Relaxed structures: LaAl6

In LaAl6, every Al atom was replaced by Si, Ga or In. Each began in the structure of LaAl6, and the atoms and the lattice relaxed within its symmetry.

LaAl6 (P4/nbm), relaxed in rSCAN (VASP):
{"group": "P4/nbm", "origin": 2, "cell": {"a": 6.009, "c": 7.982}, "sites": [["Al", "4g", 0.25, 0.25, 0.1624], ["Al", "8m", 0.0646, 0.5646, 0.646], ["La", "2c", 0.25, 0.75, 0]]}

LaIn6 (P4/nbm), relaxed in rSCAN (VASP):
{"group": "P4/nbm", "origin": 2, "cell": {"a": 6.681, "c": 8.589}, "sites": [["In", "4g", 0.25, 0.25, 0.1609], ["In", "8m", 0.0753, 0.5753, 0.6477], ["La", "2c", 0.25, 0.75, 0]]}

LaSi6 (P4/nbm), held on the lattice of LaAl6, relaxed in PBEsol (VASP):
{"group": "P4/nbm", "origin": 2, "cell": {"a": 5.961, "c": 7.972}, "sites": [["La", "2c", 0.25, 0.75, 0], ["Si", "4g", 0.25, 0.25, 0.2264], ["Si", "8m", 0.098, 0.598, 0.6259]]}
